Crystal record: Ag4Sn3Se8 (R-3m)

The starting structure is a calculated one from the Alexandria database (agm005705849).

Method
r2SCAN: meta-GGA DFT (VASP), gave the structure
HSE06: hybrid DFT (VASP), at the r2SCAN geometry
PBEsol: plane-wave DFT (Quantum ESPRESSO), relaxed for itself
PET-OMAD-S: machine-learned potential, relaxed for itself

Computing times, on virtual CPUs of a shared Intel Xeon server
Method | k-points | One run
r2SCAN (VASP) | 5×5×5 | not given
r2SCAN (GPAW) | 5×5×5 | 33 min on 8 CPUs
PBEsol (Quantum ESPRESSO) | 5×5×5 | not given
HSE06 (VASP) | 6×6×6 | not given
PET-OMAD-S | n/a | under 1 s on 1 CPU
One run is the wall time to compute the 15-atom cell from scratch, at fixed geometry with those k-points, plus any analysis of its bands, orbitals and charges, which differs between methods. HSE06 (VASP) takes its exact exchange from every second k-point along each axis.

HSE06 tends to make a metal's bands too wide and its moments too large, so a GGA is often nearer to measurement. The density of states is a broadened average over interpolated bands, and can be 20% or more from the value at the Fermi level itself.

Structure
{"space_group": "R-3m (No. 166, hexagonal axes)", "abc_angstrom": [7.954, 7.954, 20.51], "angles": [90, 90, 120], "sites": [["Se", "6c", 0, 0, 0.2422], ["Se", "18h", 0.1557, 0.3114, 0.0893], ["Ag", "3a", 0, 0, 0], ["Ag", "3b", 0, 0, 0.5], ["Ag", "6c", 0, 0, 0.3666], ["Sn", "9d", 0, 0.5, 0.5]]}

Properties
Method | Formation energy (eV/atom) | Volume per atom (Å³) | Density of states within 0.4 eV of E_F (states/eV per atom)
r2SCAN | −0.290 | 24.97 | 0.25
HSE06 | n/a | n/a | 0.12
PBEsol | −0.220 | 24.06 | 0.30
PET-OMAD-S | −0.216 | 24.14 | n/a

It has no band gap in r2SCAN, and the states at the Fermi level are mainly Se p and Ag d. It has none in HSE06 either.

Stability
At 0 K, PET-OMAD-S finds a vibration that is very soft or unstable.